Relaxed structures from a DFT study of Ca on Si's site in SiC (F-43m)

They can include metastable forms and reference structures, such as a clean host or a free molecule. Learned potentials proposed many of the starting structures, and made any amorphous part.

A periodic cell (C36CaSi35, charge -2), relaxed in r2SCAN:
72
Lattice="0 -4.3567 8.7134 8.7134 0 4.3567 -4.3567 8.7134 0" pbc="T T T"
C -1.079 3.265 1.088
C 1.292 1.279 1.286
Si 2.21 0.036 2.203
Si 0.049 2.207 2.197
Si -2.174 4.357 2.173
Si 2.19 4.374 2.194
Si 0.001 6.54 2.181
C -1.075 1.098 3.241
C 1.097 -1.089 3.262
C 3.316 1.093 3.314
C 1.103 3.312 3.301
C -1.088 5.446 3.267
C 3.26 5.467 3.281
C 1.093 7.625 3.276
Si 0.005 0.016 4.324
Si -2.163 2.169 4.341
Si 6.514 2.213 4.317
Si 4.383 0.004 4.377
Si 2.194 2.191 4.362
Si 0.003 4.354 4.359
Si 4.343 4.389 4.361
Si -2.183 6.533 4.356
Si 2.153 6.517 4.405
C 3.271 -1.094 5.447
C 1.101 1.087 5.434
C -1.061 3.252 5.403
C -3.269 5.437 5.447
C 5.464 1.093 5.456
C 3.271 3.28 5.458
C 1.044 5.412 5.461
C 5.447 5.45 5.453
C 3.083 7.429 5.644
Si -0.038 -2.155 6.501
Si 2.179 -0.007 6.533
Si 0.003 2.164 6.524
Si 4.366 2.182 6.536
Si -2.165 4.309 6.51
Si -0.015 6.522 6.545
Si 6.52 -0.038 6.558
Si 2.167 4.354 6.551
Si 4.323 6.511 6.564
C -3.078 3.069 7.44
C 1.102 -1.108 7.619
C 5.397 -1.094 7.644
C -1.044 1.042 7.621
C 3.263 1.094 7.619
C 1.076 3.256 7.628
C 5.451 3.266 7.627
C -1.115 5.434 7.617
C 3.265 5.399 7.672
Si 6.516 -2.18 8.708
Si 0.021 -0.025 8.709
Si 4.356 0.003 8.712
Si -2.155 2.149 8.678
Si 2.177 2.178 8.721
Si 4.353 4.336 8.739
Si -0.033 4.354 8.699
Si 2.205 -2.161 8.751
C 7.627 -1.051 9.745
C 5.388 -3.269 9.763
C 3.291 -1.037 9.806
C 1.09 1.086 9.806
C 5.452 1.066 9.752
C -1.094 3.26 9.803
C 3.263 3.254 9.82
Si 4.353 -2.156 10.894
Si 6.538 0.006 10.871
Si 4.394 2.153 10.876
Si 2.146 4.395 10.869
C 7.42 -3.063 11.776
C 5.409 -1.032 11.983
Ca 8.704 -4.344 13.065

A periodic cell (C36CaSi35, atomic moments summing to 1.2 μB), relaxed in r2SCAN:
72
Lattice="0 -4.3567 8.7134 8.7134 0 4.3567 -4.3567 8.7134 0" pbc="T T T"
C -1.086 3.266 1.1
C 1.262 1.251 1.263
Si 2.201 0.019 2.211
Si 0.031 2.199 2.207
Si -2.18 4.358 2.194
Si 2.18 4.363 2.196
Si -0.001 6.529 2.192
C 1.094 -1.09 3.274
C -1.081 1.098 3.256
C 3.305 1.09 3.307
C 1.099 3.3 3.301
C -1.09 5.444 3.278
C 3.257 5.455 3.283
C 1.088 7.621 3.281
Si 0.011 0.024 4.33
Si -2.167 2.171 4.343
Si 4.374 0.005 4.379
Si 2.193 2.189 4.366
Si 6.477 2.239 4.381
Si 0.012 4.361 4.362
Si 4.338 4.381 4.373
Si -2.175 6.542 4.357
Si 2.163 6.523 4.409
C 1.103 1.087 5.445
C -1.059 3.246 5.412
C 3.272 -1.091 5.452
C 5.457 1.09 5.465
C 3.271 3.274 5.464
C -3.272 5.438 5.455
C 1.058 5.423 5.467
C 5.444 5.443 5.462
C 3.141 7.486 5.587
Si 4.351 -2.181 6.543
Si 0.005 -2.112 6.473
Si 2.187 -0.001 6.535
Si 0.013 2.165 6.53
Si 4.359 2.181 6.548
Si -2.122 4.349 6.479
Si 6.537 -0.031 6.552
Si 2.172 4.354 6.553
Si 4.33 6.528 6.559
C -3.028 3.014 7.395
C 1.099 -1.104 7.626
C 5.415 -1.094 7.64
C -1.052 1.048 7.621
C 3.265 1.09 7.63
C 1.08 3.256 7.632
C 5.446 3.266 7.637
C -1.109 5.437 7.623
C 3.266 5.414 7.664
Ca -4.342 4.401 8.563
Si 2.209 -2.157 8.747
Si 6.52 -2.179 8.704
Si 0.017 -0.023 8.722
Si 4.356 -0.006 8.707
Si -2.13 2.117 8.737
Si 2.169 2.168 8.718
Si -0.03 4.343 8.7
Si 4.349 4.342 8.729
C 5.394 -3.263 9.769
C 7.617 -1.051 9.757
C 3.289 -1.05 9.812
C 1.086 1.082 9.812
C 5.457 1.069 9.772
C -1.094 3.258 9.812
C 3.261 3.256 9.823
Si 2.103 4.345 10.843
Si 4.345 -2.165 10.899
Si 6.536 0.004 10.884
Si 4.343 2.113 10.854
C 7.358 -3.009 11.728
C 5.413 -1.045 11.98

A periodic cell (C36CaSi35, charge +2, atomic moments summing to 2.3 μB), relaxed in r2SCAN:
72
Lattice="0 -4.3567 8.7134 8.7134 0 4.3567 -4.3567 8.7134 0" pbc="T T T"
C -1.083 3.269 1.088
C 1.317 1.31 1.312
Si 2.243 -0.016 2.237
Si -0.009 2.239 2.234
Si -2.177 4.358 2.189
Si 2.18 4.373 2.183
Si 0.001 6.526 2.179
C 1.091 -1.088 3.266
C -1.08 1.091 3.254
C 3.302 1.107 3.3
C 1.114 3.297 3.295
C -1.086 5.444 3.27
C 3.267 5.461 3.277
C 1.089 7.626 3.273
Si 0.01 0.016 4.346
Si -2.174 2.181 4.343
Si 2.118 6.481 4.349
Si 4.365 0 4.374
Si 2.192 2.188 4.374
Si 6.479 2.243 4.373
Si -0.001 4.357 4.356
Si 4.343 4.37 4.365
Si -2.167 6.536 4.357
Ca 4.353 8.71 4.355
C 3.27 -1.091 5.446
C 1.1 1.086 5.437
C -1.063 3.244 5.417
C -3.269 5.441 5.443
C 5.445 5.448 5.448
C 5.454 1.092 5.451
C 3.272 3.277 5.456
C 1.061 5.419 5.468
C 3.045 7.4 5.675
Si 4.343 -2.182 6.535
Si 0.017 -2.12 6.471
Si 2.186 0.004 6.527
Si 0.017 2.166 6.527
Si 4.353 2.188 6.542
Si 2.171 4.341 6.547
Si -2.124 4.366 6.473
Si 6.481 0.018 6.592
Si 4.372 6.476 6.6
C -3.043 3.042 7.403
C 1.095 -1.098 7.621
C 5.409 -1.103 7.64
C -1.056 1.054 7.607
C 3.265 1.091 7.621
C 1.081 3.257 7.628
C 5.448 3.268 7.625
C -1.103 5.437 7.622
C 3.25 5.413 7.659
Si 6.519 -2.18 8.709
Si 2.236 -2.126 8.695
Si 0.018 -0.009 8.714
Si 4.348 0.008 8.705
Si -2.117 2.115 8.728
Si 2.171 2.171 8.709
Si -0.01 4.348 8.698
Si 4.358 4.34 8.722
C 5.404 -3.254 9.778
C 3.285 -1.053 9.818
C 7.61 -1.064 9.761
C 1.09 1.087 9.805
C 5.458 1.073 9.766
C -1.09 3.265 9.801
C 3.265 3.262 9.81
Si 4.341 2.122 10.837
Si 2.115 4.341 10.835
Si 4.354 -2.161 10.895
Si 6.537 0.006 10.876
C 7.397 -3.04 11.754
C 5.422 -1.047 11.968

A periodic cell (C36CaSi35, charge -1, atomic moments summing to 0.6 μB), relaxed in r2SCAN:
72
Lattice="0 -4.3567 8.7134 8.7134 0 4.3567 -4.3567 8.7134 0" pbc="T T T"
C -1.072 3.258 1.094
C 1.269 1.247 1.262
Si 2.203 0.024 2.197
Si 0.054 2.194 2.206
Si -2.173 4.356 2.181
Si 2.189 4.365 2.197
Si 0 6.53 2.181
C 1.102 -1.097 3.267
C -1.074 1.092 3.25
C 3.311 1.084 3.311
C 1.103 3.304 3.302
C -1.083 5.439 3.273
C 3.265 5.456 3.281
C 1.097 7.617 3.283
Si 0.015 0.014 4.325
Si -2.159 2.169 4.347
Si 4.377 -0.001 4.378
Si 2.195 2.185 4.363
Si 6.475 2.25 4.369
Si 0.007 4.351 4.368
Si 4.343 4.386 4.37
Si -2.172 6.531 4.356
Si 2.166 6.507 4.409
C 1.103 1.082 5.44
C -1.061 3.25 5.414
C 3.276 -1.099 5.451
C 5.468 1.084 5.461
C 3.275 3.272 5.46
C -3.261 5.429 5.45
C 1.053 5.413 5.463
C 5.453 5.442 5.456
C 3.114 7.451 5.62
Si 0.016 -2.118 6.462
Si 2.188 -0.006 6.534
Si 0.007 2.164 6.53
Si 4.365 2.18 6.544
Si -2.155 4.307 6.523
Si -0.006 6.52 6.547
Si 6.532 -0.043 6.565
Si 2.173 4.352 6.551
Si 4.335 6.516 6.556
C -3.102 3.096 7.471
C 1.104 -1.109 7.626
C 5.402 -1.091 7.643
C -1.05 1.049 7.626
C 3.267 1.089 7.624
C 1.084 3.255 7.632
C 5.456 3.262 7.631
C -1.104 5.436 7.623
C 3.273 5.404 7.666
Si 6.52 -2.179 8.691
Si 0.019 -0.017 8.713
Si 4.359 0.003 8.717
Si -2.162 2.158 8.691
Si 2.178 2.17 8.72
Si -0.029 4.346 8.7
Si 4.357 4.335 8.731
Si 2.209 -2.171 8.753
C 5.397 -3.255 9.769
C 7.614 -1.054 9.751
C 3.286 -1.043 9.805
C 1.094 1.081 9.811
C 5.453 1.072 9.759
C -1.088 3.258 9.808
C 3.272 3.25 9.82
Si 2.109 4.341 10.83
Si 4.335 -2.161 10.894
Si 6.538 0.021 10.874
Si 4.397 2.149 10.889
C 7.339 -2.983 11.691
C 5.412 -1.041 11.969
Ca 8.622 -4.263 12.992

A periodic cell (C36CaSi35, charge +1, atomic moments summing to 1.8 μB), relaxed in r2SCAN:
72
Lattice="0 -4.3567 8.7134 8.7134 0 4.3567 -4.3567 8.7134 0" pbc="T T T"
Ca -0.002 0.004 0.002
C -1.085 3.267 1.088
C 1.313 1.305 1.308
Si 2.236 -0.006 2.229
Si -0.001 2.231 2.224
Si -2.177 4.356 2.186
Si 2.182 4.372 2.185
Si 0.002 6.528 2.179
C -1.082 1.094 3.25
C 1.095 -1.089 3.266
C 3.304 1.104 3.302
C 1.11 3.3 3.296
C -1.087 5.444 3.268
C 3.264 5.46 3.276
C 1.089 7.625 3.271
Si 0.008 0.016 4.341
Si -2.173 2.178 4.343
Si 4.37 0.001 4.373
Si 2.192 2.189 4.371
Si 6.49 2.231 4.359
Si 0 4.356 4.354
Si 4.343 4.374 4.365
Si -2.17 6.534 4.357
Si 2.129 6.492 4.358
C 3.271 -1.091 5.445
C 1.1 1.086 5.436
C -1.062 3.247 5.409
C -3.268 5.44 5.443
C 5.454 1.093 5.453
C 3.271 3.278 5.457
C 1.061 5.423 5.464
C 5.448 5.447 5.451
C 3.056 7.408 5.667
Si 4.343 -2.183 6.536
Si 0.003 -2.132 6.482
Si 2.185 0.002 6.527
Si 0.012 2.166 6.525
Si 4.355 2.186 6.541
Si 2.17 4.346 6.547
Si -2.137 4.352 6.482
Si 6.489 0.005 6.582
Si 4.364 6.486 6.59
C -3.053 3.05 7.414
C 1.098 -1.099 7.617
C 5.404 -1.102 7.643
C -1.056 1.053 7.611
C 3.264 1.092 7.621
C 1.079 3.257 7.626
C 5.447 3.267 7.627
C -1.106 5.436 7.619
C 3.254 5.412 7.66
Si 6.519 -2.18 8.711
Si 2.228 -2.133 8.703
Si 0.018 -0.013 8.712
Si 4.348 0.007 8.707
Si -2.129 2.126 8.719
Si 2.171 2.173 8.711
Si -0.016 4.349 8.697
Si 4.356 4.34 8.726
C 5.401 -3.261 9.775
C 7.617 -1.06 9.757
C 3.288 -1.049 9.815
C 1.089 1.085 9.804
C 5.457 1.075 9.769
C -1.09 3.263 9.802
C 3.261 3.259 9.811
Si 4.349 2.133 10.849
Si 2.126 4.354 10.846
Si 4.356 -2.161 10.895
Si 6.538 0.004 10.878
C 7.41 -3.054 11.765
C 5.419 -1.045 11.975

A periodic cell (C72CaSi71, charge -2), relaxed in r2SCAN:
144
Lattice="-8.7134 -6.535 6.535 -8.7134 -6.535 -6.535 8.7134 -6.535 6.535" pbc="T T T"
Si -6.513 -6.492 -4.334
C -7.628 -7.618 -3.273
C -5.405 -5.438 -3.224
Si -8.717 -10.909 -2.16
Si -4.363 -10.878 -2.19
Si -10.899 -8.722 -2.175
Si -6.545 -8.702 -2.186
Si -4.344 -6.527 -2.162
C -5.441 -11.977 -1.092
C -11.989 -9.803 -1.086
C -7.621 -9.806 -1.087
C -3.313 -9.753 -1.096
C -9.798 -7.629 -1.092
C -5.463 -7.608 -1.088
C -3.255 -5.446 -1.078
Si -8.716 -13.068 -0.001
Si -4.344 -13.067 -0.001
Si -10.902 -10.892 0
Si -6.528 -10.892 -0.002
Si -2.204 -10.863 -0.042
Si -8.715 -8.718 -0.002
Si -4.374 -8.692 -0.007
Si -0.001 -8.72 -0.002
Si -6.554 -6.532 -0.002
Si -2.164 -6.532 -0.001
Si -4.374 -4.373 0.003
Si -0.002 -4.345 -0.001
Si -2.204 -2.201 0.039
C -11.99 -11.977 1.089
C -7.621 -11.991 1.076
C -3.263 -11.981 1.085
C -9.808 -9.806 1.084
C -5.441 -9.803 1.083
C -1.088 -9.802 1.085
C -7.632 -7.628 1.088
C -3.255 -7.619 1.074
C 1.081 -7.622 1.094
C -5.463 -5.456 1.085
C -1.086 -5.442 1.095
C -3.313 -3.311 1.093
C 1.084 -3.263 1.085
C 1.281 -11.782 1.282
C -1.285 -1.283 1.282
Si -10.902 -13.066 2.174
Si -6.528 -13.07 2.175
Si -2.204 -13.108 2.202
Si -13.068 -10.878 2.188
Si -8.714 -10.909 2.157
Si -4.347 -10.896 2.17
Si 0.036 -10.864 2.2
Si -10.885 -8.704 2.183
Si -6.533 -8.722 2.172
Si -2.173 -8.716 2.168
Si 2.181 -8.706 2.187
Si -4.345 -6.538 2.158
Si -0.002 -6.532 2.184
Si -2.186 -4.359 2.187
Si 2.168 -4.349 2.169
Si -0.041 -2.2 2.201
C -7.629 -9.846 3.22
C -5.406 -7.627 3.22
C -11.989 -14.153 3.263
C -7.621 -14.154 3.26
C -3.312 -14.162 3.311
C -9.809 -11.983 3.26
C -5.441 -11.983 3.263
C -1.088 -11.981 3.262
C -11.972 -9.794 3.272
C -3.259 -9.806 3.26
C 1.084 -9.754 3.311
C -9.802 -7.619 3.27
C -1.096 -7.617 3.272
C 3.271 -7.618 3.269
C -3.276 -5.448 3.269
C 1.092 -5.447 3.273
C -1.088 -3.311 3.312
C 3.255 -3.259 3.26
Si -8.754 -17.399 4.331
Si -10.898 -15.241 4.345
Si -8.715 -13.068 4.348
Si -0.002 -13.067 4.345
Si -6.532 -10.894 4.345
Si -2.172 -10.897 4.349
Si -8.677 -8.736 4.331
Si -4.355 -8.722 4.343
Si -6.514 -6.574 4.33
Si -6.544 -15.252 4.363
Si -4.373 -13.073 4.374
Si -10.886 -10.884 4.363
Si 2.181 -10.878 4.359
Si -0.001 -8.691 4.375
Si 4.366 -8.704 4.362
Si -2.189 -6.534 4.358
Si 2.185 -6.531 4.358
Si -4.371 -4.361 4.362
C -9.999 -18.316 5.249
C -7.433 -7.819 5.25
C -7.629 -16.338 5.447
C -9.799 -14.157 5.438
C -7.632 -11.978 5.438
C -3.254 -11.992 5.447
C 1.081 -11.971 5.443
C -9.802 -9.798 5.448
C -5.405 -9.846 5.439
C -1.096 -9.794 5.448
C 3.271 -9.797 5.448
C -3.277 -7.623 5.442
C 5.45 -7.619 5.447
C -5.455 -5.446 5.446
C -5.462 -14.155 5.458
C 1.091 -7.61 5.457
C -1.096 -5.455 5.457
Si -4.343 -15.227 6.539
Si -6.553 -13.068 6.533
Si -2.164 -13.068 6.533
Si -4.344 -10.909 6.528
Si -0.002 -10.882 6.533
Si -6.514 -8.737 6.493
Si -2.19 -8.708 6.531
Si 2.185 -8.708 6.535
Si -4.374 -6.533 6.533
Ca 8.711 -6.532 6.533
Si -6.513 -17.399 6.573
C -5.405 -16.289 7.628
C -3.254 -14.143 7.621
C -5.462 -11.981 7.61
C -1.085 -11.972 7.623
C -3.276 -9.798 7.618
C 1.092 -9.794 7.618
C -5.455 -7.62 7.62
C -1.096 -7.61 7.61
C 3.273 -7.623 7.624
Si -4.374 -13.063 8.693
Si -0.002 -13.068 8.721
Si -2.185 -10.879 8.707
Si 2.168 -10.897 8.718
Si -4.37 -8.705 8.705
Si -0.003 -8.691 8.692
Si 4.351 -8.722 8.723
C -3.313 -11.973 9.755
C 1.084 -11.982 9.804
C -1.088 -9.755 9.755
C 3.255 -9.806 9.806
Si -2.205 -13.027 10.865

A periodic cell (C72CaSi71, atomic moments summing to 1.2 μB), relaxed in r2SCAN:
144
Lattice="-8.7134 -6.535 6.535 -8.7134 -6.535 -6.535 8.7134 -6.535 6.535" pbc="T T T"
Si -8.744 -8.722 -4.34
Si -6.527 -6.503 -4.338
C -7.627 -7.621 -3.271
C -5.417 -5.442 -3.238
Si -13.07 -10.887 -2.179
Si -4.375 -10.88 -2.189
Si -10.894 -8.719 -2.179
Si -6.546 -8.705 -2.184
Si -4.35 -6.528 -2.168
C -11.984 -9.802 -1.088
C -7.622 -9.806 -1.088
C -3.304 -9.762 -1.106
C -9.799 -7.627 -1.092
C -5.458 -7.614 -1.09
C -3.26 -5.447 -1.081
Si -10.899 -10.894 -0.004
Si -6.533 -10.892 -0.005
Si -2.236 -10.831 0.014
Si -8.716 -8.718 -0.006
Si -4.374 -8.691 -0.003
Si -0.002 -8.712 -0.001
Si -6.549 -6.532 -0.005
Si -2.168 -6.531 -0.002
Si -4.37 -4.369 0
Si 0 -4.356 -0.001
Si -2.201 -2.2 0.035
C -11.989 -11.979 1.086
C -7.62 -11.99 1.078
C -3.264 -11.982 1.088
C -9.806 -9.806 1.085
C -5.44 -9.805 1.081
C -1.087 -9.801 1.088
C -7.63 -7.628 1.089
C -3.257 -7.622 1.078
C 1.084 -7.625 1.091
C -5.459 -5.455 1.086
C -1.086 -5.443 1.092
C -3.302 -3.302 1.09
C 1.085 -3.267 1.088
C 1.239 -11.828 1.235
C -1.236 -1.235 1.23
Si -13.076 -15.244 2.177
Si -10.9 -13.067 2.171
Si -6.528 -13.071 2.172
Si -2.187 -13.099 2.195
Si -13.071 -10.886 2.183
Si -8.719 -10.915 2.153
Si -4.352 -10.894 2.177
Si 0.029 -10.88 2.196
Si -10.896 -8.718 2.171
Si -6.53 -8.723 2.159
Si -2.172 -8.711 2.178
Si 2.179 -8.711 2.184
Si -4.338 -6.53 2.155
Si -0.001 -6.534 2.181
Si -2.181 -4.356 2.184
Si 2.17 -4.357 2.178
C -7.616 -9.844 3.224
C -5.408 -7.638 3.224
C -11.988 -14.152 3.262
C -7.62 -14.156 3.26
C -3.296 -14.16 3.296
C -9.808 -11.983 3.26
C -5.44 -11.986 3.262
C -1.087 -11.981 3.264
C -11.977 -9.8 3.269
C -3.258 -9.807 3.26
C 1.084 -9.768 3.297
C -9.802 -7.622 3.27
C -1.092 -7.619 3.271
C 3.269 -7.621 3.267
C -3.272 -5.447 3.267
C 1.09 -5.449 3.271
C -1.086 -3.298 3.296
C 3.256 -3.261 3.261
Si -8.706 -17.354 4.296
Si -10.899 -15.229 4.346
Si -8.714 -13.069 4.347
Si 0 -13.069 4.348
Si -6.529 -10.909 4.346
Si -8.723 -8.784 4.298
Si -4.34 -8.723 4.346
Si -6.466 -6.527 4.296
Si -6.533 -15.244 4.357
Si -4.364 -13.075 4.367
Si -10.895 -10.894 4.357
Si -2.169 -10.897 4.351
Si 2.179 -10.884 4.356
Si 0.001 -8.698 4.369
Si 4.354 -8.716 4.356
Si -2.183 -6.533 4.356
Si 2.18 -6.535 4.357
Si -0.003 -4.369 4.368
C -10.062 -18.256 5.188
C -7.369 -7.882 5.189
C -7.624 -16.336 5.446
C -9.799 -14.157 5.439
C -7.629 -11.98 5.439
C -3.257 -11.989 5.445
C 1.084 -11.975 5.443
C -9.805 -9.803 5.446
C -5.411 -9.841 5.429
C -1.093 -9.797 5.447
C 3.268 -9.801 5.447
C -3.273 -7.624 5.441
C 5.446 -7.625 5.445
C -5.449 -5.444 5.445
C 3.27 -5.443 5.442
C -5.454 -14.155 5.454
C 1.091 -7.614 5.453
C -1.093 -5.453 5.452
Si -4.344 -15.233 6.535
Si -6.547 -13.072 6.532
Si -2.166 -13.071 6.53
Si -4.341 -10.912 6.532
Si 0.001 -10.885 6.529
Si -6.48 -8.772 6.549
Si -2.183 -8.71 6.529
Si 2.184 -8.709 6.531
Si -4.361 -6.536 6.532
Si -0.001 -6.533 6.53
Si 4.359 -6.532 6.533
Si -6.512 -17.401 6.57
C -5.413 -16.3 7.625
C -3.256 -14.147 7.621
C -5.459 -11.98 7.613
C -1.085 -11.975 7.623
C -3.275 -9.798 7.616
C 1.091 -9.796 7.619
C -5.451 -7.621 7.622
C -1.095 -7.614 7.612
C 3.274 -7.624 7.622
Si -4.378 -13.073 8.691
Si -0.001 -13.07 8.707
Si -2.185 -10.881 8.694
Si 2.181 -10.885 8.706
Si 0.004 -8.687 8.687
Si 4.357 -8.717 8.718
C -3.308 -11.965 9.759
C 1.086 -11.982 9.805
C -1.099 -9.759 9.758
C 3.261 -9.803 9.804
Si -2.25 -13.077 10.832
Ca 0.003 -13.064 12.909

A periodic cell (C72CaSi71, charge +2, atomic moments summing to 2.3 μB), relaxed in r2SCAN:
144
Lattice="-8.7134 -6.535 6.535 -8.7134 -6.535 -6.535 8.7134 -6.535 6.535" pbc="T T T"
Si -6.476 -6.548 -4.297
C -7.624 -7.622 -3.267
C -5.418 -5.429 -3.232
Si -13.065 -10.887 -2.182
Si -4.369 -10.883 -2.184
Si -10.897 -8.72 -2.167
Si -6.532 -8.717 -2.171
Si -4.342 -6.537 -2.162
C -9.808 -11.986 -1.082
C -5.438 -11.979 -1.088
C -11.987 -9.803 -1.084
C -7.622 -9.804 -1.088
C -3.295 -9.767 -1.105
C -9.801 -7.625 -1.094
C -5.454 -7.615 -1.089
C -3.26 -5.446 -1.08
Si -4.361 -13.07 0.003
Si -10.895 -10.893 0
Si -6.533 -10.894 -0.002
Si -2.236 -10.832 0.014
Si -8.715 -8.717 -0.003
Si -4.372 -8.696 0.001
Si -6.547 -6.535 -0.001
Si -2.169 -6.537 -0.001
Si -4.372 -4.374 0
Si -0.003 -4.362 0.002
Si -2.237 -2.237 -0.012
Ca -0.001 0 0.001
C -5.442 -14.159 1.091
C -9.809 -14.149 1.082
C -11.991 -11.976 1.088
C -7.621 -11.986 1.082
C -3.264 -11.981 1.089
C -9.807 -9.801 1.086
C -5.442 -9.805 1.082
C -1.088 -9.801 1.087
C -7.63 -7.627 1.089
C -3.262 -7.623 1.082
C 1.086 -7.623 1.09
C -5.455 -5.455 1.09
C -1.089 -5.446 1.093
C -3.297 -3.301 1.107
C 1.089 -3.269 1.09
C 1.31 -11.757 1.313
C -1.31 -1.313 1.314
Si -10.898 -13.065 2.173
Si -6.535 -13.07 2.175
Si -2.235 -13.056 2.238
Si -13.062 -10.883 2.185
Si -8.722 -10.909 2.156
Si -4.363 -10.887 2.182
Si -0.016 -10.831 2.237
Si -10.897 -8.716 2.171
Si -6.534 -8.72 2.16
Si -2.18 -8.705 2.182
Si 2.178 -8.695 2.187
Si -8.715 -6.536 2.173
Si -4.343 -6.533 2.163
Si 0 -6.535 2.183
Si -2.183 -4.374 2.188
Si 2.182 -4.365 2.185
Si 0.016 -2.238 2.239
C -7.617 -9.832 3.232
C -5.418 -7.641 3.234
C -11.985 -14.152 3.264
C -7.624 -14.155 3.264
C -3.3 -14.173 3.298
C -9.807 -11.98 3.262
C -5.444 -11.985 3.263
C -1.089 -11.98 3.267
C -11.978 -9.798 3.271
C -3.262 -9.806 3.262
C 1.1 -9.769 3.301
C -9.804 -7.623 3.269
C -1.09 -7.622 3.27
C 3.271 -7.618 3.271
C -3.273 -5.453 3.273
C 1.091 -5.448 3.271
C -1.1 -3.301 3.301
C 3.263 -3.263 3.263
Si -10.894 -15.233 4.346
Si -8.716 -13.068 4.35
Si -6.535 -10.903 4.345
Si -8.731 -8.773 4.299
Si -4.343 -8.72 4.349
Si -6.478 -6.522 4.298
Si -6.534 -15.239 4.35
Si -4.373 -13.066 4.372
Si 0.001 -13.067 4.362
Si -10.896 -10.898 4.351
Si -2.181 -10.885 4.364
Si 2.181 -10.881 4.375
Si -0.005 -8.693 4.377
Si 4.349 -8.717 4.354
Si -2.179 -6.537 4.36
Si 2.182 -6.531 4.361
Si 0.006 -4.376 4.377
C -7.404 -7.848 5.223
C -7.623 -16.338 5.446
C -9.799 -14.161 5.442
C -7.631 -11.975 5.44
C -3.261 -11.988 5.444
C 1.084 -11.975 5.447
C -9.805 -9.803 5.448
C -5.417 -9.835 5.428
C -1.092 -9.799 5.448
C -3.273 -7.625 5.444
C 5.447 -7.624 5.448
C -5.449 -5.447 5.446
C -5.456 -14.156 5.452
C 3.273 -9.799 5.455
C 1.094 -7.615 5.452
Si -6.478 -17.368 6.521
Si -8.712 -15.242 6.534
Si -4.345 -15.229 6.532
Si -6.548 -13.066 6.532
Si -2.17 -13.069 6.534
Si -4.343 -10.907 6.536
Si -0.002 -10.885 6.538
Si -6.478 -8.774 6.549
Si -2.18 -8.709 6.534
Si 2.179 -8.708 6.536
Si -4.353 -6.536 6.533
Si -0.001 -6.534 6.534
C -5.42 -16.301 7.64
C -3.262 -14.15 7.623
C -5.454 -11.98 7.615
C -1.088 -11.978 7.626
C -3.272 -9.799 7.617
C 1.091 -9.798 7.622
C -5.449 -7.624 7.623
Si -4.374 -13.072 8.697
Si -2.184 -10.883 8.698
Si 2.179 -10.886 8.705
Si -4.351 -8.717 8.717
Si 0.005 -8.691 8.692
Si 4.342 -8.72 8.719
C -3.299 -11.966 9.77
C 1.088 -11.983 9.802
C -1.099 -9.77 9.767
C 3.26 -9.806 9.807
Si -2.238 -13.083 10.833
Si 0.016 -10.832 10.832
C -1.31 -11.757 11.757
